Computed properties of Ag5Cu (Pmmm)

The starting structure is a calculated one from the Open Quantum Materials Database.

The DFT code relaxed the cell in r2SCAN, with the DFT code's soft PAW datasets, plane waves to 500 eV, Gaussian smearing of 0.1 eV. A copy was also relaxed with the hybrid HSE06.

Computing times, on virtual CPUs of a shared AMD EPYC server
Method | k-points | One run
r2SCAN | 13×10×4 | 93 s on 1 CPU
r2SCAN+D4+SOC | 13×10×4 | 1.7 min on 2 CPUs
HSE06 | 11×8×3 | 53 s on 4 CPUs
One run is the wall time to compute the 6-atom cell from scratch, at fixed geometry with those k-points, plus any analysis of its bands, orbitals and charges, which differs between methods.

The plasma energy is the unscreened one, from the bands' slopes on the Fermi surface, which was sampled on a fine grid of its own, and not on the k-mesh. It is not the plasmon's energy, which is shifted by transitions between bands. Among metals that have been measured, Drude fits to optical data mostly come within 10% of such values for simple and noble metals. They are up to about 40% lower for transition metals and their compounds, and lower still for strongly correlated ones. The mean over directions is a root mean square. The resistivity is only the part that phonons cause in a perfect, ordered crystal, by the Boltzmann equation with harmonic phonons and no thermal expansion. In tests, half of 74 compounds measured 1.1 to 2 times r2SCAN's value, or 1.2 to 2.1 times PBEsol's, in part from their defects. A quarter measured more, carbides often several times as much, and a few about a third less than was computed. The mean over directions is the inverse of the mean conductivity, and is near a polycrystal's value. HSE06 tends to make a metal's bands too wide and its moments too large, so a GGA is often nearer to measurement.

The crystal is orthorhombic (Pmmm). Its primitive cell in JSON:
{"lattice_angstrom": [[2.8567, 0.0, 0.0], [0.0, 3.9211, 0.0], [0.0, 0.0, 8.7665]], "species": ["Cu", "Ag", "Ag", "Ag", "Ag", "Ag"], "fractional": [[0.0, 0.0, 0.0], [0.5, 0.5, 0.5], [0.0, 0.0, 0.3264], [0.0, 0.0, 0.6736], [0.5, 0.5, 0.1557], [0.5, 0.5, 0.8443]]}

At 0 K, r2SCAN finds no imaginary vibration in a supercell of 180 atoms. In r2SCAN it is unstable against its elements.

Formation energy (eV/atom): r2SCAN gives 0.060, HSE06 gives 0.036
Volume per atom (Å³): r2SCAN gives 16.37, HSE06 gives 16.85
Resistivity from phonons at 300 K (mean over directions), in μΩ cm: r2SCAN gives 2.30
Drude plasma energy (mean over directions), in eV: r2SCAN gives 8.98

It has no band gap in r2SCAN. It has none in HSE06 either.